Relaxed structures: CaAg2GeO4

A uniaxial stress strained CaAg2GeO4 along [100]. Positive strain is tensile. Indices refer to the conventional cell of the ordered crystal (I-42m). The atoms and the rest of the lattice relaxed, so that the only stress is the imposed one.

CaAg2GeO4 (I-42m), +0.8% uniaxial strain along [100], relaxed in PBEsol (VASP):
{"group": "I222", "cell": {"a": 4.925, "b": 4.985, "c": 9.803}, "sites": [["Ag", "4j", 0, 0.5, 0.2493], ["Ca", "2c", 0, 0, 0.5], ["Ge", "2a", 0, 0, 0], ["O", "8k", 0.2113, 0.2105, 0.9003]]}

CaAg2GeO4 (I-42m), +1.6% uniaxial strain along [100], relaxed in PBEsol (VASP):
{"group": "I222", "cell": {"a": 4.905, "b": 5.024, "c": 9.771}, "sites": [["Ag", "4j", 0, 0.5, 0.2486], ["Ca", "2c", 0, 0, 0.5], ["Ge", "2a", 0, 0, 0], ["O", "8k", 0.2117, 0.21, 0.9003]]}

CaAg2GeO4 (I-42m), +2.4% uniaxial strain along [100], relaxed in PBEsol (VASP):
{"group": "I222", "cell": {"a": 4.885, "b": 5.064, "c": 9.739}, "sites": [["Ag", "4j", 0, 0.5, 0.2479], ["Ca", "2c", 0, 0, 0.5], ["Ge", "2a", 0, 0, 0], ["O", "8k", 0.2121, 0.2095, 0.9003]]}

CaAg2GeO4 (I-42m), +2.4% uniaxial strain along [100], other dimensions held, relaxed in PBEsol (VASP):
{"group": "I222", "cell": {"a": 4.945, "b": 5.064, "c": 9.836}, "sites": [["Ag", "4j", 0, 0.5, 0.2488], ["Ca", "2c", 0, 0, 0.5], ["Ge", "2a", 0, 0, 0], ["O", "8k", 0.211, 0.2095, 0.9009]]}
